Computed properties of Si2COS (Cc)

The starting structure is that of Si2N2O (Cmc2_1), with N replaced by equal parts of C and S in one ordered arrangement.

Method
Structure relaxed by PBEsol in the program VASP. Relaxed separately: the machine-learned potential SevenNet-l3i5.

Computing times, on virtual CPUs of a shared server
Method | k-points | One run
PBEsol (VASP) | 5×5×5 | 1.9 min on 1 CPU
SevenNet-l3i5 | n/a | under 1 s on 1 CPU
One run is the wall time to compute the 10-atom cell from scratch, at fixed geometry with those k-points, plus any analysis of its bands, orbitals and charges, which differs between methods.

The formation energy's elemental references include diamond-cubic C and the S8 molecule. In PBEsol, the conduction edge lies off the points of symmetry and was only roughly located, which at times puts the electron mass 10% or more off.

Structure
The crystal is monoclinic, Cc (No. 9), with a = 9.319 Å, b = 6.175 Å, c = 5.451 Å, β = 93.0°. Its sites are C 4a (0.199, 0.118, 0.616); O 4a (0.000, 0.233, 0.204); Si 4a (0.156, 0.117, 0.290), 4a (0.328, 0.698, 0.241); S 4a (0.317, 0.350, 0.142).

Properties
Property | PBEsol | SevenNet-l3i5
Band gap (eV) | 2.66 | n/a
Formation energy (eV/atom) | −0.869 | −0.880
Volume per atom (Å³) | 15.66 | 16.43
Mean static permittivity | 8.8 | n/a
Bulk modulus (GPa) | 58 | 55
Harmonic-mean electron mass (m_e) | 0.628 | n/a
Harmonic-mean hole mass (m_e) | 1.65 | n/a
Mean electronic permittivity | 5.32 | n/a
Shear modulus (GPa) | 53 | 42
Debye temperature from elasticity (K) | 604 | 545

In PBEsol the gap is indirect; the valence edge is mainly C p and S p. In GPAW, PBEsol gives a harmonic-mean hole mass of 1.50 m_e.

Stability
At 0 K, PBEsol finds no imaginary vibration at the zone centre.